Relaxed structures: CsRbGeF6

Films of CsRbGeF6 with (110) faces were cut to different thicknesses. Each has the bulk's composition, and bare surfaces. The in-plane lattice was held at the bulk's, and all atoms relaxed.

The (110) surface of CsRbGeF6 (F-43m), 6.4 Å film, relaxed in PBE (Quantum ESPRESSO):
18
Lattice="9.008 0 0 0 6.3696 0 0 0 18.7784" pbc="T T F"
F 4.373 1.842 6.747
F 4.373 4.527 6.747
Cs 6.699 0 7.612
F 6.306 3.185 7.873
Ge 4.465 3.185 7.972
Rb 2.524 0 8.114
F 2.643 3.185 8.16
F 4.577 1.898 9.312
F 4.577 4.471 9.312
F 0.073 1.286 9.466
F 0.073 5.083 9.466
F 7.147 0 10.619
Rb 7.028 3.185 10.664
Ge 8.969 0 10.807
F 1.802 0 10.906
Cs 2.195 3.185 11.166
F 8.877 1.343 12.032
F 8.877 5.027 12.032

The (110) surface of CsRbGeF6 (F-43m), 9.5 Å film, relaxed in PBE (Quantum ESPRESSO):
27
Lattice="9.008 0 0 0 6.3696 0 0 0 21.9559" pbc="T T F"
F 4.47 1.837 6.628
F 4.47 4.533 6.628
Cs 6.709 0 7.744
Ge 4.496 3.185 7.846
F 2.661 3.185 7.935
F 6.334 3.185 7.885
Rb 2.566 0 8.063
F 4.522 1.888 9.188
F 4.522 4.481 9.188
F 8.97 1.291 9.672
F 8.97 5.079 9.672
F 1.799 0 10.978
F 7.127 0 10.978
Ge 8.958 0 10.978
Cs 2.201 3.185 10.978
Rb 6.661 3.185 10.978
F 8.97 1.291 12.284
F 8.97 5.079 12.284
F 4.522 1.888 12.768
F 4.522 4.481 12.768
Rb 2.566 0 13.893
F 2.661 3.185 14.021
Ge 4.496 3.185 14.109
F 6.334 3.185 14.07
Cs 6.709 0 14.212
F 4.47 1.837 15.328
F 4.47 4.533 15.328

The (110) surface of CsRbGeF6 (F-43m), 12.7 Å film, relaxed in PBE (Quantum ESPRESSO):
36
Lattice="9.008 0 0 0 6.3696 0 0 0 25.1333" pbc="T T F"
F 4.463 1.84 6.678
F 4.463 4.53 6.678
Cs 6.729 0 7.656
Ge 4.505 3.185 7.902
F 6.344 3.185 7.907
F 2.675 3.185 8.015
Rb 2.578 0 8.093
F 4.554 1.891 9.243
F 4.554 4.479 9.243
F 0.036 1.289 9.547
F 0.036 5.081 9.547
F 7.135 0 10.768
Ge 8.967 0 10.852
Rb 6.714 3.185 10.939
F 1.799 0 10.965
Cs 2.221 3.185 11.065
F 8.902 1.304 12.145
F 8.902 5.066 12.145
F 4.398 1.881 12.988
F 4.398 4.488 12.988
Cs 6.725 0 14.068
Rb 2.21 0 14.195
F 6.303 3.185 14.168
Ge 4.463 3.185 14.281
F 2.631 3.185 14.366
F 4.54 1.896 15.586
F 4.54 4.473 15.586
F 0.05 1.294 15.89
F 0.05 5.076 15.89
Rb 7.082 3.185 17.04
F 7.179 0 17.118
Ge 0.001 0 17.231
F 1.84 0 17.226
Cs 2.225 3.185 17.477
F 8.967 1.345 18.455
F 8.967 5.025 18.455
